Monoclinic Bi8O8TeS3 from first principles

Bi8O8TeS3 was built from Bi2O2S (Pnnm) by replacing 25% of the S by Te in an ordered pattern.

Method
VASP relaxed the cell in r2SCAN, with PBE PAW potentials (O, S, Te, Bi_d), a 520 eV cutoff, Gaussian smearing of 0.1 eV. That geometry also served for the hybrid HSE06 (VASP).

Computing times, on virtual CPUs of a shared Intel Xeon server
Method | k-points | One run
r2SCAN (VASP) | 6×6×3 | 2.9 min on 16 CPUs
HSE06 (VASP) | 3×3×2 | 25 min on 16 CPUs
One run is the wall time to compute the 20-atom cell from scratch, at fixed geometry with those k-points, plus any analysis of its bands, orbitals and charges, which differs between methods.

Spin-orbit coupling is left out of the properties listed below, though the crystal holds Bi and Te. The formation energy's elemental references include the S8 molecule.

Structure
The crystal is monoclinic (C2/m). Its primitive cell in fractional coordinates:
a, b, c = 5.522, 5.522, 12.24 Å; α, β, γ = 87.99°, 92.01°, 90.56°
O 0.77 0.23 0.256
O 0.271 0.729 0.2569
O 0.729 0.271 0.7431
O 0.23 0.77 0.744
O 0.2733 0.2276 0.2547
O 0.7724 0.7267 0.2547
O 0.7267 0.7724 0.7453
O 0.2276 0.2733 0.7453
Te 0 0 0
S 0.5 0.5 0
S 0.5 0 0.5
S 0 0.5 0.5
Bi 0.9553 0.0447 0.6409
Bi 0.4554 0.5446 0.6412
Bi 0.5446 0.4554 0.3588
Bi 0.0447 0.9553 0.3591
Bi 0.4831 0.0176 0.8474
Bi 0.9824 0.5169 0.8474
Bi 0.5169 0.9824 0.1526
Bi 0.0176 0.4831 0.1526

Properties
Property | Method and value
Band gap (eV) | r2SCAN gives 0.57, HSE06 gives 0.84
Formation energy (eV/atom) | r2SCAN gives −1.031
Volume per atom (Å³) | r2SCAN gives 18.64
Harmonic-mean electron mass (m_e) | r2SCAN gives 0.199

In r2SCAN the gap is indirect; the valence edge is mainly Te p and S p; the conduction edge is mainly Bi p. PBEsol in the program VASP disagrees on the band gap, giving 0.19 eV.

Stability
At 0 K, the machine-learned potential MACE-MPA-0 finds it unstable, with imaginary vibration at the zone centre (down to 72i cm⁻¹). Its r2SCAN energy of mixing from Bi2O2S and Bi2O2Te in the Pnnm structure is +13 meV/atom.